Relaxed structures: CdS

In CdS, one Cd atom in 16 was replaced by Te or W. All runs used one cell of 32 atoms, in which the atoms and the lattice relaxed.

CdS (Fm-3m), relaxed in r2SCAN50:
{"group": "Fm-3m", "cell": {"a": 5.42}, "sites": [["Cd", "4a", 0, 0, 0], ["S", "4b", 0, 0, 0.5]]}

Te substituting for Cd in CdS (Fm-3m), 1 in 16, relaxed in r2SCAN:
{"group": "Im-3m", "cell": {"a": 10.966}, "sites": [["Cd", "6b", 0, 0, 0.5], ["Cd", "24h", 0, 0.2524, 0.2524], ["S", "8c", 0.25, 0.25, 0.25], ["S", "12d", 0, 0.25, 0.5], ["S", "12e", 0, 0, 0.2507], ["Te", "2a", 0, 0, 0]]}

Te substituting for Cd in CdS (Fm-3m), 1 in 16, relaxed in PBEsol:
{"group": "Im-3m", "cell": {"a": 10.85}, "sites": [["Cd", "6b", 0, 0, 0.5], ["Cd", "24h", 0, 0.2522, 0.2522], ["S", "8c", 0.25, 0.25, 0.25], ["S", "12d", 0, 0.25, 0.5], ["S", "12e", 0, 0, 0.2479], ["Te", "2a", 0, 0, 0]]}

Te substituting for Cd in CdS (Fm-3m), 1 in 16, relaxed in r2SCAN+rVV10:
{"group": "Im-3m", "cell": {"a": 10.914}, "sites": [["Cd", "6b", 0, 0, 0.5], ["Cd", "24h", 0, 0.2524, 0.2524], ["S", "8c", 0.25, 0.25, 0.25], ["S", "12d", 0, 0.25, 0.5], ["S", "12e", 0, 0, 0.2513], ["Te", "2a", 0, 0, 0]]}

Te substituting for Cd in CdS (Fm-3m), 1 in 16, relaxed in HSE06:
{"group": "Im-3m", "cell": {"a": 10.959}, "sites": [["Cd", "6b", 0, 0, 0.5], ["Cd", "24h", 0, 0.2525, 0.2525], ["S", "8c", 0.25, 0.25, 0.25], ["S", "12d", 0, 0.25, 0.5], ["S", "12e", 0, 0, 0.2473], ["Te", "2a", 0, 0, 0]]}

W substituting for Cd in CdS (Fm-3m), 1 in 16, spin-polarized, relaxed in r2SCAN:
{"group": "Im-3m", "cell": {"a": 10.898}, "sites": [["Cd", "6b", 0, 0, 0.5], ["Cd", "24h", 0, 0.25, 0.25], ["S", "8c", 0.25, 0.25, 0.25], ["S", "12d", 0, 0.25, 0.5], ["S", "12e", 0, 0, 0.232], ["W", "2a", 0, 0, 0]]}

W substituting for Cd in CdS (Fm-3m), 1 in 16, spin-polarized, relaxed in PBEsol:
{"group": "Im-3m", "cell": {"a": 10.786}, "sites": [["Cd", "6b", 0, 0, 0.5], ["Cd", "24h", 0, 0.2501, 0.2501], ["S", "8c", 0.25, 0.25, 0.25], ["S", "12d", 0, 0.25, 0.5], ["S", "12e", 0, 0, 0.2304], ["W", "2a", 0, 0, 0]]}

W substituting for Cd in CdS (Fm-3m), 1 in 16, spin-polarized, relaxed in r2SCAN+rVV10:
{"group": "Im-3m", "cell": {"a": 10.845}, "sites": [["Cd", "6b", 0, 0, 0.5], ["Cd", "24h", 0, 0.2501, 0.2501], ["S", "8c", 0.25, 0.25, 0.25], ["S", "12d", 0, 0.25, 0.5], ["S", "12e", 0, 0, 0.2328], ["W", "2a", 0, 0, 0]]}

W substituting for Cd in CdS (Fm-3m), 1 in 16, spin-polarized, relaxed in HSE06:
{"group": "Im-3m", "cell": {"a": 10.891}, "sites": [["Cd", "6b", 0, 0, 0.5], ["Cd", "24h", 0, 0.2497, 0.2497], ["S", "8c", 0.25, 0.25, 0.25], ["S", "12d", 0, 0.25, 0.5], ["S", "12e", 0, 0, 0.232], ["W", "2a", 0, 0, 0]]}

W substituting for Cd in CdS (Fm-3m), 1 in 16, spin-polarized, relaxed in r2SCAN50:
{"group": "Im-3m", "cell": {"a": 10.827}, "sites": [["Cd", "6b", 0, 0, 0.5], ["Cd", "24h", 0, 0.2499, 0.2499], ["S", "8c", 0.25, 0.25, 0.25], ["S", "12d", 0, 0.25, 0.5], ["S", "12e", 0, 0, 0.2342], ["W", "2a", 0, 0, 0]]}
